Orthorhombic SnBi3O7 from first principles

The starting structure is a calculated one from the Alexandria database (agm005967504).

How was it computed?
Structure relaxed by r2SCAN in the program VASP. Relaxed separately: the machine-learned potential MACE-MPA-0.

Computing times, on virtual CPUs of a shared Intel Xeon server
Method | k-points | One run
r2SCAN (VASP) | 5×5×4 | not given
r2SCAN (GPAW) | 5×5×4 | 60 min on 8 CPUs
OFR2 (VASP) | 5×5×4 | not given
MACE-MPA-0 | n/a | under 1 s on 1 CPU
One run is the wall time to compute the 22-atom cell from scratch, at fixed geometry with those k-points, plus any analysis of its bands, orbitals and charges, which differs between methods.

A machine-learned potential finds that this structure, once disturbed, distorts and gains at least 11 meV per atom. The density of states is a broadened average over interpolated bands, and can be 20% or more from the value at the Fermi level itself. A review of the runs doubts the density of states, as the average over energy may be far from the value at the Fermi level itself, and can even change the other way.

Where are the atoms?
The crystal is orthorhombic (C2221). Its primitive cell in extended XYZ format, in Å:
22
Lattice="3.9099 -5.3737 0 3.9099 5.3737 0 0 0 7.6729" pbc="T T T"
O 3.91 -3.901 5.755
O 3.91 3.901 1.918
O 3.91 0.752 5.755
O 3.91 -0.752 1.918
O 3.91 3.814 5.755
O 3.91 -3.814 1.918
O 5.333 -1.459 4.164
O 2.487 1.459 0.328
O 5.333 1.459 3.508
O 2.487 -1.459 7.345
O 5.549 -1.261 7.365
O 2.271 1.261 3.529
O 5.549 1.261 0.308
O 2.271 -1.261 4.144
Sn 3.934 0 3.836
Sn 3.886 0 0
Bi 0.318 0 3.836
Bi 7.502 0 0
Bi 5.747 -2.543 2.002
Bi 2.073 2.543 5.838
Bi 5.747 2.543 5.671
Bi 2.073 -2.543 1.835

What is known of its stability?
At 0 K, MACE-MPA-0 finds it unstable, with imaginary vibration at the zone centre (down to 37i cm⁻¹).

What does the calculation predict?
Property | r2SCAN | MACE-MPA-0
Formation energy (eV/atom) | −1.382 | −1.459
Volume per atom (Å³) | 14.66 | 15.13
Density of states within 0.4 eV of E_F (states/eV per atom) | 0.29 | n/a

It has no band gap in r2SCAN, and the states at the Fermi level are mainly O p and Bi s. The hybrid HSE06 in the program VASP has no result, as it failed a test of convergence.